Relaxed structures: CrFeRh4Ga2

In CrFeRh4Ga2, one Rh atom in 16 was replaced by Pd or Ir. All runs used one cell of 32 atoms, in which the atoms and the lattice relaxed.

CrFeRh4Ga2 (P4/mmm), spin-polarized, relaxed in r2SCAN:
{"group": "P4/mmm", "cell": {"a": 4.258, "c": 5.959}, "sites": [["Cr", "1a", 0, 0, 0], ["Fe", "1d", 0.5, 0.5, 0.5], ["Ga", "1b", 0, 0, 0.5], ["Ga", "1c", 0.5, 0.5, 0], ["Rh", "4i", 0, 0.5, 0.2528]]}

CrFeRh4Ga2 (P4/mmm), spin-polarized, relaxed in PBEsol:
{"group": "P4/mmm", "cell": {"a": 4.237, "c": 5.912}, "sites": [["Cr", "1a", 0, 0, 0], ["Fe", "1d", 0.5, 0.5, 0.5], ["Ga", "1b", 0, 0, 0.5], ["Ga", "1c", 0.5, 0.5, 0], ["Rh", "4i", 0, 0.5, 0.2515]]}

Pd substituting for Rh in CrFeRh4Ga2 (P4/mmm), 1 in 16, spin-polarized, relaxed in r2SCAN:
32
Lattice="4.2685 4.2656 5.9634 -4.2685 4.2656 -5.9634 -4.2685 4.2656 5.9634" pbc="T T T"
Rh -2.135 4.265 -1.51
Rh -4.268 6.398 -1.517
Cr -4.268 4.268 0.001
Ga -6.401 6.398 0.001
Ga -2.136 6.398 0.001
Cr -4.268 8.529 0.001
Pd 0 2.133 1.512
Rh -2.135 4.262 1.511
Rh -4.268 6.398 1.508
Rh 0 6.398 1.513
Rh -6.402 8.535 1.511
Rh -2.135 8.535 1.511
Ga -4.268 4.267 2.98
Ga 0 4.281 2.993
Fe -6.403 6.398 2.98
Fe -2.134 6.398 2.98
Ga -4.268 8.53 2.98
Ga 0 8.516 2.993
Fe -6.382 10.664 2.997
Fe -2.155 10.664 2.997
Rh -2.134 4.266 4.453
Rh 2.134 4.266 4.453
Rh -4.268 6.398 4.455
Rh 0 6.398 4.454
Rh -2.134 8.531 4.453
Rh -4.268 10.664 4.451
Ga -2.115 6.398 5.951
Ga 2.115 6.398 5.951
Cr -4.268 8.544 5.953
Cr -4.268 12.784 5.953
Rh 0 6.398 7.472
Rh -2.134 8.528 7.474

Pd substituting for Rh in CrFeRh4Ga2 (P4/mmm), 1 in 16, spin-polarized, relaxed in PBEsol:
32
Lattice="4.252 4.2477 5.8967 -4.252 4.2477 -5.8967 -4.252 4.2477 5.8967" pbc="T T T"
Rh -2.129 4.244 -1.48
Rh -4.252 6.372 -1.49
Cr -4.252 4.25 -0.001
Ga -6.374 6.372 0
Ga -2.13 6.372 0
Cr -4.252 8.493 -0.001
Pd 0 2.124 1.484
Rh -2.137 4.251 1.485
Rh -4.252 6.372 1.476
Rh 0 6.372 1.485
Rh -6.367 8.492 1.485
Rh -2.137 8.492 1.485
Ga -4.252 4.251 2.95
Ga 0 4.256 2.949
Fe -6.375 6.372 2.946
Fe -2.129 6.372 2.946
Ga -4.252 8.492 2.95
Ga 0 8.487 2.949
Fe -6.361 10.619 2.957
Fe -2.143 10.619 2.957
Rh -2.123 4.252 4.416
Rh 2.123 4.252 4.416
Rh -4.252 6.372 4.41
Rh 0 6.372 4.416
Rh -2.123 8.491 4.416
Rh -4.252 10.619 4.416
Ga -2.118 6.372 5.894
Ga 2.118 6.372 5.894
Cr -4.252 8.508 5.889
Cr -4.252 12.731 5.889
Rh 0 6.372 7.378
Rh -2.115 8.499 7.382

Ir substituting for Rh in CrFeRh4Ga2 (P4/mmm), 1 in 16, spin-polarized, relaxed in r2SCAN:
32
Lattice="4.2603 4.2611 5.9583 -4.2603 4.2611 -5.9583 -4.2603 4.2611 5.9583" pbc="T T T"
Rh -2.127 4.262 -1.505
Rh -4.26 6.392 -1.51
Cr 0 0 0
Cr -4.26 4.263 0.001
Cr 0 4.261 0
Ga -6.39 6.392 0.001
Ga -2.131 6.392 0.001
Cr -4.26 8.521 0.001
Ir 0 2.131 1.499
Rh -2.127 4.259 1.506
Rh -4.26 6.392 1.506
Rh 0 6.392 1.503
Rh -6.393 8.524 1.506
Rh -2.127 8.524 1.506
Ga -4.26 4.261 2.979
Ga 0 4.271 2.985
Fe -6.389 6.392 2.978
Fe -2.131 6.392 2.978
Ga -4.26 8.522 2.979
Ga 0 8.513 2.985
Fe -6.388 10.653 2.981
Fe -2.133 10.653 2.981
Rh -2.133 4.261 4.454
Rh 2.133 4.261 4.454
Rh -4.26 6.392 4.452
Rh 0 6.392 4.453
Rh -2.133 8.523 4.454
Rh -4.26 10.653 4.454
Ga -2.123 6.392 5.953
Ga 2.123 6.392 5.953
Rh 0 6.392 7.465
Rh -2.133 8.52 7.465

Ir substituting for Rh in CrFeRh4Ga2 (P4/mmm), 1 in 16, spin-polarized, relaxed in PBEsol:
32
Lattice="4.2395 4.2401 5.913 -4.2395 4.2401 -5.913 -4.2395 4.2401 5.913" pbc="T T T"
Rh -2.116 4.242 -1.486
Rh -4.239 6.36 -1.492
Cr 0 0 0
Cr -4.239 4.242 0.002
Cr 0 4.24 0
Ga -6.359 6.36 0.002
Ga -2.12 6.36 0.002
Cr -4.239 8.478 0.002
Ir 0 2.12 1.48
Rh -2.115 4.235 1.487
Rh -4.239 6.36 1.488
Rh 0 6.36 1.485
Rh -6.364 8.485 1.487
Rh -2.115 8.485 1.487
Ga -4.239 4.239 2.955
Ga 0 4.252 2.966
Fe -6.358 6.36 2.954
Fe -2.121 6.36 2.954
Ga -4.239 8.481 2.955
Ga 0 8.468 2.966
Fe -6.356 10.6 2.959
Fe -2.123 10.6 2.959
Rh -2.123 4.239 4.427
Rh 2.123 4.239 4.427
Rh -4.239 6.36 4.427
Rh 0 6.36 4.426
Rh -2.123 8.482 4.427
Rh -4.239 10.6 4.428
Ga -2.108 6.36 5.904
Ga 2.108 6.36 5.904
Rh 0 6.36 7.401
Rh -2.124 8.475 7.4
